Trigonal La5Lu3Sb8 from first principles

La5Lu3Sb8 was modelled from La5Y3Sb8 (R-3m) by replacing Y by Lu.

The geometry is from r2SCAN (VASP, 500 eV cutoff) under symmetry constraints. Values from PBEsol (VASP) follow a separate relaxation.

Computing times, on virtual CPUs of a shared Intel Xeon server
Method | k-points | One run
r2SCAN (VASP) | 4×4×4 | not given
r2SCAN (GPAW) | 4×4×4 | 2.3 h on 8 CPUs
PBEsol (VASP) | 4×4×4 | not given
HSE06 (VASP) | 2×2×2 | not given
HSEsol (VASP) | 2×2×2 | not given
One run is the wall time to compute the 16-atom cell from scratch, at fixed geometry with those k-points, plus any analysis of its bands, orbitals and charges, which differs between methods.

The crystal is trigonal (R-3m). Its primitive cell in extended XYZ format, in Å:
16
Lattice="4.5217 -2.6106 7.3635 0 5.2212 7.3635 -4.5217 -2.6106 7.3635" pbc="T T T"
Lu 2.261 1.305 7.363
Lu -2.261 1.305 7.363
Lu 0 -2.611 7.363
Sb 0 0 5.659
Sb 0 0 16.431
Sb 0 -2.545 12.979
Sb 0 2.545 9.111
Sb 2.204 1.272 12.979
Sb -2.204 -1.272 9.111
Sb -2.204 1.272 12.979
Sb 2.204 -1.272 9.111
La 0 0 0
La 0 0 11.045
La -2.261 -1.305 3.682
La 2.261 -1.305 3.682
La 0 2.611 3.682

La has 6 Sb at 3.20 to 3.28 Å; Lu has 6 Sb at 3.11 to 3.12 Å.

Formation energy (eV/atom): r2SCAN gives −1.397, PBEsol gives −1.147
Volume per atom (Å³): r2SCAN gives 32.60, PBEsol gives 31.08

It has no band gap in r2SCAN. The machine-learned potential PET-OMAD-S+D3(BJ) has no result, as it relaxes the crystal to another structure.